Computed properties of BaCdAg2Te2F2 (P4mm)

This crystal was built from BaSrAg2Te2F2 (P4mm) by replacing Sr by Cd.

r2SCAN: meta-GGA DFT (VASP), gave the structure
PBEsol: plane-wave DFT (GPAW), relaxed for itself
PET-MAD-S 1.6: machine-learned potential, relaxed for itself
mTASK: meta-GGA DFT (VASP), at the r2SCAN geometry

Computing times, on virtual CPUs of a shared Intel Xeon server
Method | k-points | One run
r2SCAN (VASP) | 8×8×4 | not given
r2SCAN (GPAW) | 8×8×4 | 2 min on 8 CPUs
PBEsol (GPAW) | 8×8×4 | 3.3 min on 2 CPUs
mTASK (VASP) | 8×8×4 | not given
PET-MAD-S 1.6 | n/a | under 1 s on 1 CPU
One run is the wall time to compute the 8-atom cell from scratch, at fixed geometry with those k-points, plus any analysis of its bands, orbitals and charges, which differs between methods.

A machine-learned potential finds that this structure, once disturbed, distorts and gains at least 53 meV per atom. Spin-orbit coupling is left out of the properties listed below, though the crystal holds Te. mTASK is a more strongly nonlocal form of the meta-GGA TASK, made for the gaps of low-dimensional materials. The density of states is a broadened average over interpolated bands, and can be 20% or more from the value at the Fermi level itself.

The crystal is tetragonal (P4mm). Its primitive cell in POSCAR format:
BaCdAg2Te2F2
1.0
4.2768 0 0
0 4.2768 0
0 0 9.9502
F Cd Ag Te Ba
2 1 2 2 1
Direct
0.5 0 0.5212
0 0.5 0.5212
0.5 0.5 0.6588
0.5 0 0.994
0 0.5 0.994
0 0 0.7894
0.5 0.5 0.1833
0 0 0.3768

Band gap (eV): r2SCAN gives 0.00, PBEsol gives 0.00, mTASK gives 0.20
Formation energy (eV/atom): r2SCAN gives −1.547, PBEsol gives −1.339, PET-MAD-S 1.6 gives −1.566
Volume per atom (Å³): r2SCAN gives 22.75, PBEsol gives 21.94, PET-MAD-S 1.6 gives 22.63
Density of states at E_F (states/eV per atom): r2SCAN gives 0.17, PBEsol gives 0.21

It has no band gap in r2SCAN, and the states at the Fermi level are mainly Te p and Ag d.

At 0 K, PET-MAD-S 1.6 finds a vibration that is very soft or unstable.